Relaxed structures: Hf4CN3

The C and N atoms of Hf4CN3 were arranged in different patterns on the sites that they share. All patterns used one cell of 16 atoms with 8 of these sites, and the atoms and the lattice relaxed.

Hf4CN3 (C2/m), C2/m order with 46% unlike pairs, relaxed in r2SCAN (VASP):
{"group": "C2/m", "cell": {"a": 10.177, "b": 4.534, "c": 9.092, "beta": 116.55}, "sites": [["C", "4i", 0.1259, 0.5, 0.6887], ["Hf", "4i", 0.1218, 0.5, 0.4395], ["Hf", "4i", 0.1232, 0.5, 0.9323], ["Hf", "4i", 0.1273, 0, 0.6887], ["Hf", "4i", 0.1282, 0, 0.1894], ["N", "4i", 0.124, 0.5, 0.1858], ["N", "4i", 0.1247, 0, 0.4363], ["N", "4i", 0.1253, 0, 0.9388]]}

Hf4CN3 (C2/m), C2/m order with 46% unlike pairs, relaxed in PBEsol (VASP):
{"group": "C2/m", "cell": {"a": 10.12, "b": 4.513, "c": 9.044, "beta": 116.53}, "sites": [["C", "4i", 0.1258, 0.5, 0.6884], ["Hf", "4i", 0.1228, 0.5, 0.4389], ["Hf", "4i", 0.1237, 0.5, 0.9338], ["Hf", "4i", 0.1268, 0, 0.6884], ["Hf", "4i", 0.127, 0, 0.1887], ["N", "4i", 0.1242, 0.5, 0.1863], ["N", "4i", 0.1246, 0, 0.4365], ["N", "4i", 0.1254, 0, 0.9385]]}

Hf4CN3 (C2/m), C2/m order with 42% unlike pairs, relaxed in r2SCAN (VASP):
{"group": "C2/m", "cell": {"a": 10.17, "b": 4.534, "c": 9.095, "beta": 116.59}, "sites": [["C", "4i", 0.2488, 0.5, 0.3726], ["Hf", "2a", 0, 0, 0], ["Hf", "2c", 0, 0, 0.5], ["Hf", "4i", 0.0014, 0.5, 0.2503], ["Hf", "4i", 0.2485, 0.5, 0.1283], ["Hf", "4i", 0.2496, 0.5, 0.6218], ["N", "2b", 0, 0.5, 0], ["N", "2d", 0, 0.5, 0.5], ["N", "4i", 0.0023, 0, 0.7529], ["N", "4i", 0.249, 0, 0.1223]]}

Hf4CN3 (C2/m), C2/m order with 42% unlike pairs, relaxed in PBEsol (VASP):
{"group": "C2/m", "cell": {"a": 10.119, "b": 4.513, "c": 9.047, "beta": 116.58}, "sites": [["C", "4i", 0.2489, 0.5, 0.373], ["Hf", "2a", 0, 0, 0], ["Hf", "2c", 0, 0, 0.5], ["Hf", "4i", 0.0008, 0.5, 0.2502], ["Hf", "4i", 0.2487, 0.5, 0.1273], ["Hf", "4i", 0.2498, 0.5, 0.6228], ["N", "2b", 0, 0.5, 0], ["N", "2d", 0, 0.5, 0.5], ["N", "4i", 0.0019, 0, 0.7522], ["N", "4i", 0.249, 0, 0.1227]]}

Hf4CN3 (C2/m), C2/m order with 38% unlike pairs, relaxed in r2SCAN (VASP):
{"group": "C2/m", "cell": {"a": 10.181, "b": 4.534, "c": 9.09, "beta": 116.56}, "sites": [["C", "4i", 0.1239, 0.5, 0.4362], ["Hf", "4i", 0.1217, 0.5, 0.1897], ["Hf", "4i", 0.1225, 0.5, 0.6829], ["Hf", "4i", 0.1277, 0, 0.439], ["Hf", "4i", 0.1278, 0, 0.9388], ["N", "4i", 0.1224, 0, 0.1835], ["N", "4i", 0.1259, 0.5, 0.9389], ["N", "4i", 0.1284, 0, 0.6922]]}

Hf4CN3 (C2/m), C2/m order with 38% unlike pairs, relaxed in PBEsol (VASP):
{"group": "C2/m", "cell": {"a": 10.127, "b": 4.513, "c": 9.044, "beta": 116.58}, "sites": [["C", "4i", 0.1241, 0.5, 0.4364], ["Hf", "4i", 0.1223, 0.5, 0.1889], ["Hf", "4i", 0.1234, 0.5, 0.6844], ["Hf", "4i", 0.1268, 0, 0.4387], ["Hf", "4i", 0.1272, 0, 0.9384], ["N", "4i", 0.1227, 0, 0.1843], ["N", "4i", 0.1258, 0.5, 0.9386], ["N", "4i", 0.1279, 0, 0.6911]]}
